Monoclinic HfTiNb2Ir4Si4 from first principles

HfTiNb2Ir4Si4 was modelled from TiNbIr2Si2 (Pmn21; itself made from TiIrSi by substitution) by replacing 50% of the Ti by Hf in an ordered pattern.

Structure relaxed by PBEsol in the program Quantum ESPRESSO. Relaxed separately: the machine-learned potential PET-OMat-S.

Computing times, on virtual CPUs of a shared server
Method | k-points | One run
PBEsol (Quantum ESPRESSO) | 8×5×4 | 5 min on 8 CPUs
r2SCAN (Quantum ESPRESSO) | 8×5×4 | 7.3 min on 16 CPUs
PET-OMat-S | n/a | under 1 s on 1 CPU
One run is the wall time to compute the 12-atom cell from scratch, at fixed geometry with those k-points, plus any analysis of its bands, orbitals and charges, which differs between methods.

The density of states is a broadened average over interpolated bands, and can be 20% or more from the value at the Fermi level itself.

Property | PBEsol | PET-OMat-S
Formation energy (eV/atom) | −0.993 | −0.942
Volume per atom (Å³) | 14.75 | 15.18
Bulk modulus (GPa) | n/a | 225
Density of states within 0.4 eV of E_F (states/eV per atom) | 0.52 | n/a

It has no band gap in PBEsol, and the states at the Fermi level are mainly Nb d and Ir d.

At 0 K, PET-OMat-S finds no imaginary vibration in a supercell of 48 atoms.

data_HfTiNb2Ir4Si4
_symmetry_space_group_name_H-M 'Pm'
_symmetry_Int_Tables_number 6
_cell_length_a 6.37
_cell_length_b 3.825
_cell_length_c 7.262
_cell_angle_alpha 90
_cell_angle_beta 90.23
_cell_angle_gamma 90
loop_
_atom_site_label
_atom_site_fract_x
_atom_site_fract_y
_atom_site_fract_z
Si1 0.982 0.5 0.6235
Si2 0.4758 0.5 0.8709
Si3 0.5138 0 0.3823
Si4 0.0265 0 0.1214
Hf1 0.7262 0.5 0.1775
Ti1 0.2727 0 0.6781
Nb1 0.2272 0.5 0.3262
Nb2 0.7719 0 0.822
Ir1 0.5999 0.5 0.5629
Ir2 0.1032 0.5 0.9359
Ir3 0.8986 0 0.438
Ir4 0.4022 0 0.0612